Crystal record: Hf3Rh2Co (P4/mmm)

The starting structure is a calculated one from the Alexandria database (agm003439568).

Method
Our DFT code relaxed the cell in PBEsol, with our DFT code's soft PAW datasets, plane waves to 420 eV, Gaussian smearing of 0.1 eV. That geometry also served for the hybrid HSE06 (our DFT code) and the hybrid HISS (our DFT code). A copy was also relaxed with the machine-learned potential PET-OMat-S.

Computing times, on virtual CPUs of a shared AMD EPYC server
Method | k-points | One run
PBEsol (our DFT code) | 11×11×4 | 22 s on 2 CPUs
r2SCAN (GPAW) | 11×11×4 | not given
MS-B86bl (VASP) | 11×11×4 | not given
HSE06 (our DFT code) | 10×10×4 | 36 s on 8 CPUs
HISS (our DFT code) | 10×10×4 | 48 s on 8 CPUs
PET-OMat-S | n/a | under 1 s on 1 CPU
PBEsol+DMFT (w2dynamics) | 12×12×4 | not given
One run is the wall time to compute the 6-atom cell from scratch, at fixed geometry with those k-points, plus any analysis of its bands, orbitals and charges, which differs between methods. DMFT's k-points and times are for primitive cells, which can have fewer atoms, and one run covers its bands and all the iterations of its loop.

PBEsol: This metal's shear constants change too much with the k-mesh or smearing to give. The properties listed below are for a state with no moment on Co. Bulk Hf3Rh2Co was computed without spin, since parallel spins gain little or nothing in it. At its relaxed geometry under PBEsol, an antiparallel start keeps its moments and ends about 5 meV per magnetic atom lower, which may be the k-mesh's error, so whether it is magnetic is left open. HSE06 tends to make a metal's bands too wide and its moments too large, so a GGA is often nearer to measurement. HISS tends to make a metal's bands too wide and its moments too large, so a GGA is often nearer to measurement. HISS is a doubly range-separated hybrid on PBE, with exact exchange only at middle range. The density of states is a broadened average over interpolated bands, and can be 20% or more from the value at the Fermi level itself. A review of the runs doubts the density of states, as a missing or small moment may come from starting with too little spin, or none.

Structure
The crystal is tetragonal (P4/mmm). Its primitive cell in fractional coordinates:
a, b, c = 3.134, 3.134, 9.926 Å; α, β, γ = 90°, 90°, 90°
Co 0.5 0.5 0.5
Rh 0.5 0.5 0.1708
Rh 0.5 0.5 0.8292
Hf 0 0 0
Hf 0 0 0.3442
Hf 0 0 0.6558

Properties
Property | PBEsol | PET-OMat-S | HSE06 | HISS
Formation energy (eV/atom) | −0.671 | −0.698 | n/a | n/a
Bulk modulus (GPa) | 188 | 170 | n/a | n/a
Density of states within 0.4 eV of E_F (states/eV per atom) | 0.93 | n/a | 0.73 | 0.62

Stability
At 0 K, PBEsol finds no imaginary vibration at the zone centre.